Relaxed structures: LaIrAl6

In LaIrAl6, every La atom was replaced by Y or Sm. Each began in the structure of LaIrAl6, and the atoms and the lattice relaxed within its symmetry.

LaIrAl6 (P4/mmm), relaxed in PBEsol (VASP):
{"group": "P4/mmm", "cell": {"a": 4.272, "c": 8.395}, "sites": [["Al", "2h", 0.5, 0.5, 0.1479], ["Al", "4i", 0, 0.5, 0.3382], ["Ir", "1b", 0, 0, 0.5], ["La", "1a", 0, 0, 0]]}

LaIrAl6 (P4/mmm), relaxed in LDA (GPAW):
{"group": "P4/mmm", "cell": {"a": 4.244, "c": 8.321}, "sites": [["Al", "2h", 0.5, 0.5, 0.148], ["Al", "4i", 0, 0.5, 0.3379], ["Ir", "1b", 0, 0, 0.5], ["La", "1a", 0, 0, 0]]}

LaIrAl6 (P4/mmm), relaxed in r2SCAN-L (VASP):
{"group": "P4/mmm", "cell": {"a": 4.282, "c": 8.39}, "sites": [["Al", "2h", 0.5, 0.5, 0.1488], ["Al", "4i", 0, 0.5, 0.3378], ["Ir", "1b", 0, 0, 0.5], ["La", "1a", 0, 0, 0]]}

LaIrAl6 (P4/mmm), relaxed in vdW-DF2 (SIESTA):
{"group": "P4/mmm", "cell": {"a": 4.415, "c": 8.597}, "sites": [["Al", "2h", 0.5, 0.5, 0.1489], ["Al", "4i", 0, 0.5, 0.3371], ["Ir", "1b", 0, 0, 0.5], ["La", "1a", 0, 0, 0]]}

YIrAl6 (P4/mmm), unstable to distortion according to a learned potential, relaxed in LDA (GPAW):
{"group": "P4/mmm", "cell": {"a": 4.134, "c": 8.481}, "sites": [["Al", "2h", 0.5, 0.5, 0.1435], ["Al", "4i", 0, 0.5, 0.3359], ["Ir", "1b", 0, 0, 0.5], ["Y", "1a", 0, 0, 0]]}

YIrAl6 (P4/mmm), unstable to distortion according to a learned potential, relaxed in r2SCAN (VASP):
{"group": "P4/mmm", "cell": {"a": 4.18, "c": 8.554}, "sites": [["Al", "2h", 0.5, 0.5, 0.1443], ["Al", "4i", 0, 0.5, 0.3372], ["Ir", "1b", 0, 0, 0.5], ["Y", "1a", 0, 0, 0]]}

YIrAl6 (P4/mmm), unstable to distortion according to a learned potential, relaxed in r2SCAN-L (VASP):
{"group": "P4/mmm", "cell": {"a": 4.165, "c": 8.541}, "sites": [["Al", "2h", 0.5, 0.5, 0.1442], ["Al", "4i", 0, 0.5, 0.3352], ["Ir", "1b", 0, 0, 0.5], ["Y", "1a", 0, 0, 0]]}

YIrAl6 (P4/mmm), unstable to distortion according to a learned potential, relaxed in vdW-DF2 (SIESTA):
{"group": "P4/mmm", "cell": {"a": 4.283, "c": 8.765}, "sites": [["Al", "2h", 0.5, 0.5, 0.1436], ["Al", "4i", 0, 0.5, 0.3344], ["Ir", "1b", 0, 0, 0.5], ["Y", "1a", 0, 0, 0]]}
